Relaxed structures: SnSi5

In SnSi5, one Si atom in 30 (site 2 of 5) was replaced by Ga or In. All runs used one cell of 36 atoms, in which the atoms and the lattice relaxed.

SnSi5 (Cmc21), relaxed in r2SCAN:
{"group": "Cmc2_1", "cell": {"a": 3.943, "b": 11.206, "c": 12.871}, "sites": [["Si", "4a", 0, 0.0148, 0.91], ["Si", "4a", 0, 0.0329, 0.5911], ["Si", "4a", 0, 0.2429, 0.5681], ["Si", "4a", 0, 0.4336, 0.6536], ["Si", "4a", 0, 0.4351, 0.8363], ["Sn", "4a", 0, 0.2392, 0.9409]]}

SnSi5 (Cmc21), relaxed in PBEsol:
{"group": "Cmc2_1", "cell": {"a": 3.933, "b": 11.169, "c": 12.831}, "sites": [["Si", "4a", 0, 0.0145, 0.9103], ["Si", "4a", 0, 0.0329, 0.5915], ["Si", "4a", 0, 0.2427, 0.5684], ["Si", "4a", 0, 0.4334, 0.6532], ["Si", "4a", 0, 0.4355, 0.836], ["Sn", "4a", 0, 0.2396, 0.9405]]}

SnSi5 (Cmc21), relaxed in r2SCAN+SOC:
{"group": "Cmc2_1", "cell": {"a": 3.943, "b": 11.205, "c": 12.871}, "sites": [["Si", "4a", 0, 0.0148, 0.91], ["Si", "4a", 0, 0.0329, 0.5911], ["Si", "4a", 0, 0.2429, 0.5681], ["Si", "4a", 0, 0.4336, 0.6536], ["Si", "4a", 0, 0.4351, 0.8363], ["Sn", "4a", 0, 0.2392, 0.9409]]}

SnSi5 (Cmc21), relaxed in HSE06:
{"group": "Cmc2_1", "cell": {"a": 3.94, "b": 11.175, "c": 12.876}, "sites": [["Si", "4a", 0, 0.0148, 0.91], ["Si", "4a", 0, 0.0325, 0.591], ["Si", "4a", 0, 0.2427, 0.5678], ["Si", "4a", 0, 0.4333, 0.6536], ["Si", "4a", 0, 0.4349, 0.8364], ["Sn", "4a", 0, 0.2394, 0.9413]]}

SnSi5 (Cmc21), relaxed in HISS:
{"group": "Cmc2_1", "cell": {"a": 3.924, "b": 11.128, "c": 12.83}, "sites": [["Si", "4a", 0, 0.0151, 0.9099], ["Si", "4a", 0, 0.0324, 0.5909], ["Si", "4a", 0, 0.2427, 0.5674], ["Si", "4a", 0, 0.4332, 0.6538], ["Si", "4a", 0, 0.4346, 0.8365], ["Sn", "4a", 0, 0.2393, 0.9414]]}

Ga substituting for Si (site 2 of 5) in SnSi5 (Cmc21), 1 in 30, relaxed in r2SCAN:
36
Lattice="5.8598 5.6024 0.0003 -5.8598 5.6024 0.0003 0 0.0007 13.0072" pbc="T T T"
Si -1.946 2.882 0.899
Si 1.953 2.874 0.871
Si -0.007 8.484 0.899
Si -1.956 5.239 1.155
Si 1.953 5.227 1.191
Si 0.003 10.842 1.155
Si -3.907 6.351 1.957
Si -0.005 6.351 2.019
Si 3.912 6.351 2.019
Ga -3.907 6.299 4.313
Si 0.006 6.34 4.388
Si 3.901 6.34 4.388
Si -1.938 5.458 5.359
Si 1.953 5.469 5.367
Si -0.015 11.06 5.359
Sn 1.953 2.935 5.634
Sn -1.916 2.945 5.718
Sn -0.038 8.547 5.718
Si 0.045 2.72 7.433
Si -1.998 8.323 7.433
Si 1.953 8.327 7.41
Si -0.007 0.362 7.694
Si -1.946 5.964 7.694
Si 1.953 5.98 7.696
Si -3.907 4.845 8.516
Si 0.006 4.851 8.529
Si 3.9 4.851 8.529
Si -3.907 4.861 10.874
Si 0.009 4.867 10.875
Si 3.897 4.867 10.875
Si -0.01 0.153 11.83
Si -1.943 5.756 11.83
Si 1.953 5.758 11.861
Sn -0.003 2.67 12.211
Sn -1.95 8.272 12.211
Sn 1.953 8.275 12.235

Ga substituting for Si (site 2 of 5) in SnSi5 (Cmc21), 1 in 30, relaxed in PBEsol:
36
Lattice="5.8392 5.5854 -0.0005 -5.8392 5.5854 -0.0005 0 -0.0013 12.9808" pbc="T T T"
Si -1.938 2.876 0.9
Si 1.946 2.871 0.87
Si -0.009 8.461 0.899
Si -1.947 5.226 1.152
Si 1.946 5.215 1.194
Si 0.001 10.811 1.152
Si -3.893 6.336 1.943
Si -0.006 6.337 2.012
Si 3.899 6.337 2.012
Ga -3.893 6.266 4.293
Si 0.005 6.317 4.377
Si 3.888 6.317 4.377
Si -1.933 5.443 5.354
Si 1.946 5.451 5.36
Si -0.014 11.028 5.354
Sn 1.946 2.915 5.612
Sn -1.903 2.93 5.709
Sn -0.043 8.515 5.709
Si 0.054 2.708 7.418
Si -2 8.293 7.418
Si 1.946 8.298 7.39
Si -0.006 0.359 7.684
Si -1.94 5.944 7.683
Si 1.946 5.96 7.682
Si -3.893 4.824 8.494
Si 0.007 4.832 8.505
Si 3.886 4.832 8.505
Si -3.893 4.847 10.847
Si 0.011 4.855 10.847
Si 3.881 4.855 10.847
Si -0.011 0.15 11.809
Si -1.936 5.735 11.808
Si 1.946 5.738 11.844
Sn -0.004 2.666 12.182
Sn -1.943 8.251 12.181
Sn 1.946 8.254 12.209

Ga substituting for Si (site 2 of 5) in SnSi5 (Cmc21), 1 in 30, relaxed in r2SCAN+SOC:
36
Lattice="5.8601 5.6015 0.0003 -5.8601 5.6015 0.0003 0 0.0007 13.0053" pbc="T T T"
Si -1.946 2.882 0.899
Si 1.953 2.874 0.871
Si -0.007 8.483 0.899
Si -1.956 5.239 1.155
Si 1.953 5.227 1.19
Si 0.003 10.841 1.155
Si -3.907 6.351 1.958
Si -0.005 6.35 2.019
Si 3.912 6.35 2.019
Ga -3.907 6.299 4.314
Si 0.005 6.339 4.389
Si 3.901 6.339 4.389
Si -1.938 5.456 5.358
Si 1.953 5.467 5.366
Si -0.015 11.057 5.358
Sn 1.953 2.935 5.635
Sn -1.916 2.944 5.718
Sn -0.037 8.545 5.719
Si 0.044 2.72 7.43
Si -1.997 8.321 7.43
Si 1.953 8.326 7.407
Si -0.007 0.362 7.692
Si -1.946 5.963 7.692
Si 1.953 5.979 7.695
Si -3.907 4.844 8.514
Si 0.006 4.85 8.526
Si 3.901 4.85 8.526
Si -3.907 4.86 10.872
Si 0.009 4.866 10.872
Si 3.897 4.866 10.872
Si -0.01 0.154 11.828
Si -1.944 5.755 11.829
Si 1.953 5.758 11.859
Sn -0.003 2.67 12.208
Sn -1.95 8.271 12.209
Sn 1.953 8.274 12.233

Ga substituting for Si (site 2 of 5) in SnSi5 (Cmc21), 1 in 30, relaxed in HSE06:
36
Lattice="5.855 5.586 0.0002 -5.855 5.586 0.0002 0 0.0003 13.0216" pbc="T T T"
Si -1.944 2.875 0.891
Si 1.952 2.869 0.861
Si -0.008 8.461 0.891
Si -1.952 5.227 1.149
Si 0.001 10.813 1.149
Si 1.952 5.217 1.189
Si -3.903 6.335 1.945
Si -0.006 6.335 2.017
Si 3.909 6.335 2.017
Ga -3.903 6.28 4.308
Si 0.006 6.325 4.39
Si 3.898 6.325 4.39
Si -1.932 5.441 5.37
Si 1.952 5.457 5.375
Si -0.02 11.027 5.37
Sn 1.952 2.928 5.64
Sn -1.91 2.933 5.728
Sn -0.042 8.519 5.728
Si 0.049 2.709 7.444
Si -2.001 8.295 7.445
Si 1.952 8.3 7.417
Si -0.007 0.353 7.702
Si -1.944 5.939 7.702
Si 1.952 5.957 7.702
Si -3.903 4.825 8.531
Si 0.007 4.833 8.544
Si 3.896 4.833 8.544
Si -3.903 4.843 10.89
Si 0.01 4.85 10.891
Si 3.893 4.85 10.891
Si -0.01 0.156 11.842
Si -1.941 5.742 11.842
Si 1.952 5.745 11.876
Sn -0.003 2.665 12.232
Sn -1.948 8.251 12.232
Sn 1.952 8.254 12.259

Ga substituting for Si (site 2 of 5) in SnSi5 (Cmc21), 1 in 30, relaxed in HISS:
36
Lattice="5.8331 5.5625 0.0008 -5.8331 5.5625 0.0008 0 0.0018 12.9695" pbc="T T T"
Si -1.937 2.863 0.884
Si 1.944 2.856 0.856
Si -0.008 8.425 0.884
Si -1.946 5.206 1.146
Si 0.002 10.769 1.147
Si 1.944 5.196 1.183
Si -3.889 6.308 1.945
Si -0.006 6.309 2.01
Si 3.894 6.309 2.01
Ga -3.889 6.263 4.297
Si 0.005 6.301 4.373
Si 3.884 6.301 4.373
Si -1.927 5.416 5.345
Si -0.018 10.979 5.346
Si 1.944 5.432 5.352
Sn 1.944 2.918 5.623
Sn -1.904 2.922 5.702
Sn -0.04 8.485 5.703
Si 0.045 2.697 7.414
Si -1.989 8.259 7.414
Si 1.944 8.265 7.386
Si -0.007 0.35 7.669
Si -1.937 5.912 7.669
Si 1.944 5.93 7.671
Si -3.889 4.805 8.5
Si 0.007 4.813 8.513
Si 3.882 4.813 8.513
Si -3.889 4.821 10.85
Si 0.009 4.829 10.851
Si 3.879 4.829 10.851
Si -0.01 0.16 11.794
Si -1.935 5.722 11.795
Si 1.944 5.725 11.826
Sn -0.003 2.655 12.186
Sn -1.941 8.217 12.187
Sn 1.944 8.22 12.212

In substituting for Si (site 2 of 5) in SnSi5 (Cmc21), 1 in 30, relaxed in r2SCAN:
36
Lattice="5.8908 5.6124 0.0012 -5.8908 5.6124 0.0012 0 0.0026 13.1071" pbc="T T T"
Si 1.964 2.89 0.81
Si -1.95 2.88 0.883
Si -0.014 8.492 0.885
Si -1.948 5.241 1.117
Si -0.016 10.854 1.118
Si 1.964 5.24 1.197
Si -3.927 6.353 1.812
Si -0.01 6.36 2.033
Si 3.937 6.36 2.033
In -3.927 6.294 4.3
Si 0.021 6.36 4.424
Si 3.906 6.36 4.424
Si 1.964 5.523 5.43
Si -1.851 5.433 5.468
Si -0.113 11.045 5.469
Sn 1.964 3.003 5.742
Sn -1.903 2.928 5.804
Sn -0.061 8.541 5.805
Si 0.053 2.724 7.527
Si -2.017 8.337 7.528
Si 1.964 8.351 7.472
Si -0.016 0.361 7.788
Si -1.948 5.973 7.789
Si 1.964 6.006 7.768
Si -3.927 4.853 8.591
Si 0.015 4.868 8.614
Si 3.912 4.868 8.614
Si -3.927 4.87 10.958
Si 0.021 4.884 10.957
Si 3.906 4.884 10.957
Si -0.022 0.155 11.894
Si -1.942 5.768 11.896
Si 1.964 5.774 11.961
Sn -0.012 2.677 12.281
Sn -1.951 8.289 12.283
Sn 1.964 8.294 12.336

In substituting for Si (site 2 of 5) in SnSi5 (Cmc21), 1 in 30, relaxed in PBEsol:
36
Lattice="5.8688 5.594 -0.0003 -5.8688 5.594 -0.0003 0 -0.0008 13.0754" pbc="T T T"
Si 1.956 2.89 0.811
Si -1.939 2.872 0.885
Si -0.017 8.467 0.884
Si -1.937 5.226 1.113
Si -0.019 10.82 1.113
Si 1.956 5.23 1.201
Si -3.913 6.337 1.797
Si -0.012 6.345 2.025
Si 3.924 6.345 2.025
In -3.913 6.251 4.279
Si 0.019 6.336 4.409
Si 3.894 6.336 4.409
Si 1.956 5.503 5.416
Si -1.847 5.415 5.462
Si -0.11 11.009 5.462
Sn 1.956 2.979 5.714
Sn -1.89 2.91 5.794
Sn -0.066 8.504 5.794
Si 1.956 8.318 7.449
Si 0.064 2.71 7.509
Si -2.02 8.304 7.509
Si 1.956 5.981 7.747
Si -0.013 0.357 7.778
Si -1.943 5.951 7.777
Si -3.913 4.828 8.565
Si 0.016 4.847 8.584
Si 3.896 4.847 8.584
Si -3.913 4.854 10.928
Si 0.024 4.87 10.924
Si 3.888 4.87 10.924
Si -0.022 0.152 11.867
Si -1.934 5.746 11.867
Si 1.956 5.752 11.94
Sn -0.012 2.672 12.247
Sn -1.944 8.266 12.247
Sn 1.956 8.271 12.306

In substituting for Si (site 2 of 5) in SnSi5 (Cmc21), 1 in 30, relaxed in r2SCAN+SOC:
36
Lattice="5.8913 5.6114 0.0014 -5.8913 5.6114 0.0014 0 0.003 13.104" pbc="T T T"
Si 1.964 2.889 0.81
Si -1.95 2.879 0.884
Si -0.014 8.491 0.885
Si -1.948 5.241 1.118
Si -0.016 10.852 1.119
Si 1.964 5.239 1.197
Si -3.928 6.353 1.814
Si -0.01 6.359 2.033
Si 3.937 6.359 2.033
In -3.928 6.295 4.302
Si 0.021 6.359 4.425
Si 3.907 6.359 4.425
Si 1.964 5.521 5.428
Si -1.852 5.431 5.466
Si -0.112 11.042 5.467
Sn 1.964 3.002 5.744
Sn -1.904 2.928 5.803
Sn -0.06 8.539 5.805
Si 0.052 2.724 7.524
Si -2.016 8.336 7.525
Si 1.964 8.35 7.469
Si -0.016 0.361 7.786
Si -1.948 5.973 7.787
Si 1.964 6.005 7.766
Si -3.928 4.853 8.588
Si 0.015 4.868 8.611
Si 3.913 4.868 8.611
Si -3.928 4.869 10.955
Si 0.021 4.883 10.954
Si 3.907 4.883 10.954
Si -0.022 0.156 11.892
Si -1.942 5.767 11.893
Si 1.964 5.773 11.958
Sn -0.013 2.677 12.278
Sn -1.951 8.288 12.279
Sn 1.964 8.293 12.333

In substituting for Si (site 2 of 5) in SnSi5 (Cmc21), 1 in 30, relaxed in HSE06:
36
Lattice="5.8834 5.5956 0.0009 -5.8834 5.5956 0.0009 0 0.0019 13.1176" pbc="T T T"
Si 1.961 2.885 0.804
Si -1.947 2.872 0.877
Si -0.014 8.467 0.878
Si -1.944 5.228 1.113
Si -0.017 10.824 1.114
Si 1.961 5.229 1.195
Si -3.922 6.336 1.808
Si -0.01 6.344 2.031
Si 3.933 6.344 2.031
In -3.922 6.275 4.298
Si 0.019 6.344 4.425
Si 3.903 6.344 4.425
Si 1.961 5.51 5.436
Si -1.849 5.417 5.475
Si -0.112 11.012 5.476
Sn 1.961 2.993 5.744
Sn -1.897 2.917 5.81
Sn -0.065 8.512 5.81
Si 0.057 2.713 7.534
Si -2.018 8.309 7.535
Si 1.961 8.323 7.475
Si -0.015 0.353 7.794
Si -1.946 5.949 7.795
Si 1.961 5.982 7.771
Si -3.922 4.833 8.602
Si 0.016 4.85 8.625
Si 3.907 4.85 8.625
Si -3.922 4.85 10.971
Si 0.021 4.865 10.969
Si 3.901 4.865 10.969
Si -0.022 0.157 11.904
Si -1.939 5.752 11.905
Si 1.961 5.758 11.972
Sn -0.012 2.671 12.299
Sn -1.949 8.266 12.3
Sn 1.961 8.272 12.355

In substituting for Si (site 2 of 5) in SnSi5 (Cmc21), 1 in 30, relaxed in HISS:
36
Lattice="5.8603 5.5726 0.0016 -5.8603 5.5726 0.0016 0 0.0036 13.0667" pbc="T T T"
Si 1.953 2.872 0.799
Si -1.94 2.861 0.87
Si -0.013 8.434 0.871
Si -1.938 5.209 1.11
Si -0.016 10.782 1.112
Si 1.953 5.208 1.189
Si -3.907 6.312 1.811
Si -0.01 6.319 2.025
Si 3.917 6.319 2.025
In -3.907 6.264 4.288
Si 0.018 6.322 4.41
Si 3.888 6.322 4.41
Si -1.844 5.391 5.449
Si 1.953 5.486 5.414
Si -0.109 10.964 5.451
Sn 1.953 2.985 5.729
Sn -1.891 2.906 5.785
Sn -0.063 8.479 5.786
Si 1.953 8.289 7.446
Si 0.052 2.701 7.504
Si -2.006 8.274 7.506
Si 1.953 5.957 7.741
Si -0.015 0.349 7.76
Si -1.938 5.922 7.761
Si -3.907 4.813 8.572
Si 0.015 4.83 8.595
Si 3.892 4.83 8.595
Si -3.907 4.829 10.931
Si 0.02 4.844 10.93
Si 3.887 4.844 10.93
Si -0.021 0.161 11.857
Si -1.933 5.733 11.859
Si 1.953 5.74 11.923
Sn -0.012 2.661 12.253
Sn -1.942 8.233 12.255
Sn 1.953 8.238 12.308
